Relaxed structures: HfMn3Ga8

Hydrostatic pressure was applied to HfMn3Ga8. The atoms and the lattice relaxed at each pressure.

HfMn3Ga8 (P3m1), at 1.5 GPa, spin-polarized, relaxed in r2SCAN (VASP):
{"group": "P3m1", "cell": {"a": 5.186, "c": 8.203}, "sites": [["Ga", "1c", "2/3", "1/3", 0.4359], ["Ga", "1c", "2/3", "1/3", 0.9327], ["Ga", "3d", 0.0142, 0.5071, 0.1831], ["Ga", "3d", 0.3191, 0.1596, 0.6828], ["Hf", "1a", 0, 0, 0.0011], ["Mn", "1a", 0, 0, 0.3719], ["Mn", "1b", "1/3", "2/3", 0.5047], ["Mn", "1b", "1/3", "2/3", 0.8605]]}

HfMn3Ga8 (P3m1), at 1.5 GPa, spin-polarized, relaxed in PBEsol (GPAW):
{"group": "P3m1", "cell": {"a": 5.1, "c": 8.203}, "sites": [["Ga", "1c", "2/3", "1/3", 0.4361], ["Ga", "1c", "2/3", "1/3", 0.933], ["Ga", "3d", 0.0131, 0.5065, 0.188], ["Ga", "3d", 0.3199, 0.1599, 0.68], ["Hf", "1a", 0, 0, 0.9981], ["Mn", "1a", 0, 0, 0.3723], ["Mn", "1b", "1/3", "2/3", 0.5029], ["Mn", "1b", "1/3", "2/3", 0.858]]}

HfMn3Ga8 (P3m1), at 3 GPa, spin-polarized, relaxed in r2SCAN (VASP):
{"group": "P3m1", "cell": {"a": 5.154, "c": 8.173}, "sites": [["Ga", "1c", "2/3", "1/3", 0.4358], ["Ga", "1c", "2/3", "1/3", 0.9327], ["Ga", "3d", 0.014, 0.507, 0.1834], ["Ga", "3d", 0.3194, 0.1597, 0.6826], ["Hf", "1a", 0, 0, 0.0008], ["Mn", "1a", 0, 0, 0.3719], ["Mn", "1b", "1/3", "2/3", 0.5048], ["Mn", "1b", "1/3", "2/3", 0.8603]]}

HfMn3Ga8 (P3m1), at 3 GPa, spin-polarized, relaxed in PBEsol (GPAW):
{"group": "P3m1", "cell": {"a": 5.071, "c": 8.172}, "sites": [["Ga", "1c", "2/3", "1/3", 0.4361], ["Ga", "1c", "2/3", "1/3", 0.933], ["Ga", "3d", 0.013, 0.5065, 0.1884], ["Ga", "3d", 0.32, 0.16, 0.6797], ["Hf", "1a", 0, 0, 0.9977], ["Mn", "1a", 0, 0, 0.3727], ["Mn", "1b", "1/3", "2/3", 0.502], ["Mn", "1b", "1/3", "2/3", 0.8586]]}

HfMn3Ga8 (P3m1), at 6 GPa, spin-polarized, relaxed in r2SCAN (VASP) (doubtful: two programs disagree under PBEsol):
{"group": "P3m1", "cell": {"a": 5.099, "c": 8.107}, "sites": [["Ga", "1c", "2/3", "1/3", 0.4358], ["Ga", "1c", "2/3", "1/3", 0.9327], ["Ga", "3d", 0.0137, 0.5069, 0.1844], ["Ga", "3d", 0.3195, 0.1598, 0.6821], ["Hf", "1a", 0, 0, 0.0005], ["Mn", "1a", 0, 0, 0.3723], ["Mn", "1b", "1/3", "2/3", 0.5039], ["Mn", "1b", "1/3", "2/3", 0.8598]]}

HfMn3Ga8 (P3m1), at 6 GPa, spin-polarized, relaxed in PBEsol (GPAW) (doubtful: two programs disagree under PBEsol):
{"group": "P3m1", "cell": {"a": 5.022, "c": 8.113}, "sites": [["Ga", "1c", "2/3", "1/3", 0.4361], ["Ga", "1c", "2/3", "1/3", 0.9331], ["Ga", "3d", 0.0128, 0.5064, 0.1888], ["Ga", "3d", 0.3202, 0.1601, 0.6794], ["Hf", "1a", 0, 0, 0.9971], ["Mn", "1a", 0, 0, 0.3737], ["Mn", "1b", "1/3", "2/3", 0.5005], ["Mn", "1b", "1/3", "2/3", 0.8595]]}
